LiNbF6 (Fm-3m)

This crystal was derived from CuNbF6 (Fm-3m) by replacing Cu by Li.

VASP relaxed the cell in HSE06, with PBE PAW potentials (Li_sv, F, Nb_sv), a 520 eV cutoff, Gaussian smearing of 0.02 eV, 25% exact exchange screened at 0.2 1/Å, and energies, forces and stresses corrected to twice the k-points along each axis by r2SCAN's change. A copy was also relaxed with r2SCAN (VASP), the machine-learned potential SevenNet-l3i5+D3(BJ) and SCAN+rVV10 (VASP).

Computing times, on virtual CPUs of a shared Intel Xeon server
Method | k-points | One run
HSE06 (VASP) | 4×4×4 | 6.1 min on 16 CPUs
r2SCAN (VASP) | 6×6×6 | 3.5 min on 1 CPU
SCAN+rVV10 (VASP) | 6×6×6 | 3 min on 4 CPUs
LAK (VASP) | 6×6×6 | 3.7 min on 2 CPUs
PBE0 (VASP) | 3×3×3 | 2 min on 8 CPUs
SevenNet-l3i5+D3(BJ) | n/a | 1.2 s on 1 CPU
One run is the wall time to compute the 8-atom cell from scratch, at fixed geometry with those k-points, plus any analysis of its bands, orbitals and charges, which differs between methods. Semilocal runs correct the energies, forces and stresses of HSE06 (VASP) and PBE0 (VASP) for a coarse k-mesh, and a single run's time leaves them out.

SCAN+rVV10 is the meta-GGA SCAN with nonlocal correlation for dispersion forces. SCAN+rVV10 typically makes a semiconductor's gap 0.8 eV too narrow.

The crystal is cubic, Fm-3m (No. 225), with a = 7.847 Å. Its sites are F 24e (0, 0, 0.259); Li 4a (0, 0, 0); Nb 4b (0, 0, 1/2). Li has 6 F at 2.03 Å; Nb has 6 F at 1.89 Å.

Property | HSE06 | r2SCAN | SevenNet-l3i5+D3(BJ) | SCAN+rVV10
Band gap (eV) | 7.54 | 5.88 | n/a | 5.89
Formation energy (eV/atom) | −3.300 | −3.399 | −3.091 | −3.402
Volume per atom (Å³) | 15.10 | 14.75 | 15.41 | 14.44
Bulk modulus (GPa) | n/a | n/a | 33 | n/a
Shear modulus (GPa) | n/a | n/a | 21 | n/a
Debye temperature from elasticity (K) | n/a | n/a | 362 | n/a

In HSE06 the gap is direct; the valence edge is mainly F p; the conduction edge is mainly Nb d.

A sample of this composition has been made, with a cell that fits R-3 (quoted by Mazej et al., 2007).

At 0 K, PBEsol in the program VASP finds it unstable, with imaginary vibration at the zone centre (down to 27i cm⁻¹), though PBEsol in the program Quantum ESPRESSO finds no imaginary vibration at the zone centre.